Relaxed structures: Cu2CdSnS4

In Cu2CdSnS4, one Sn atom in 4 was replaced by Si or V. All runs used one cell of 32 atoms, in which the atoms and the lattice relaxed.

Si substituting for Sn in Cu2CdSnS4 (I-42m), 1 in 4, relaxed in r2SCAN (VASP):
{"group": "I-4m2", "cell": {"a": 7.853, "c": 21.437}, "sites": [["Cd", "4e", 0, 0, 0.2563], ["Cd", "4f", 0, 0.5, 0.5005], ["Cu", "16j", 0.2436, 0.2441, 0.1223], ["S", "8i", 0, 0.2181, 0.9385], ["S", "8i", 0, 0.242, 0.4298], ["S", "8i", 0, 0.2533, 0.1816], ["S", "8i", 0, 0.2656, 0.6758], ["Si", "2a", 0, 0, 0], ["Sn", "2b", 0, 0, 0.5], ["Sn", "2c", 0, 0.5, 0.25], ["Sn", "2d", 0, 0.5, 0.75]]}

Si substituting for Sn in Cu2CdSnS4 (I-42m), 1 in 4, relaxed in PBEsol (VASP):
{"group": "I-4m2", "cell": {"a": 7.784, "c": 21.343}, "sites": [["Cd", "4e", 0, 0, 0.2562], ["Cd", "4f", 0, 0.5, 0.5003], ["Cu", "16j", 0.2439, 0.2441, 0.1223], ["S", "8i", 0, 0.2203, 0.9376], ["S", "8i", 0, 0.2438, 0.429], ["S", "8i", 0, 0.2513, 0.1808], ["S", "8i", 0, 0.2636, 0.675], ["Si", "2a", 0, 0, 0], ["Sn", "2b", 0, 0, 0.5], ["Sn", "2c", 0, 0.5, 0.25], ["Sn", "2d", 0, 0.5, 0.75]]}

V substituting for Sn in Cu2CdSnS4 (I-42m), 1 in 4, spin-polarized, relaxed in r2SCAN (VASP):
{"group": "I-4m2", "cell": {"a": 7.865, "c": 21.536}, "sites": [["Cd", "4e", 0, 0, 0.2533], ["Cd", "4f", 0, 0.5, 0.5026], ["Cu", "16j", 0.2437, 0.2475, 0.8774], ["S", "8i", 0, 0.2269, 0.9356], ["S", "8i", 0, 0.2426, 0.4302], ["S", "8i", 0, 0.2557, 0.1808], ["S", "8i", 0, 0.2626, 0.6776], ["Sn", "2b", 0, 0, 0.5], ["Sn", "2c", 0, 0.5, 0.25], ["Sn", "2d", 0, 0.5, 0.75], ["V", "2a", 0, 0, 0]]}

V substituting for Sn in Cu2CdSnS4 (I-42m), 1 in 4, spin-polarized, relaxed in PBEsol (VASP):
{"group": "I-4m2", "cell": {"a": 7.789, "c": 21.426}, "sites": [["Cd", "4e", 0, 0, 0.254], ["Cd", "4f", 0, 0.5, 0.5029], ["Cu", "16j", 0.2444, 0.2467, 0.8774], ["S", "8i", 0, 0.2246, 0.9353], ["S", "8i", 0, 0.2455, 0.4296], ["S", "8i", 0, 0.2528, 0.1802], ["S", "8i", 0, 0.2611, 0.6762], ["Sn", "2b", 0, 0, 0.5], ["Sn", "2c", 0, 0.5, 0.25], ["Sn", "2d", 0, 0.5, 0.75], ["V", "2a", 0, 0, 0]]}
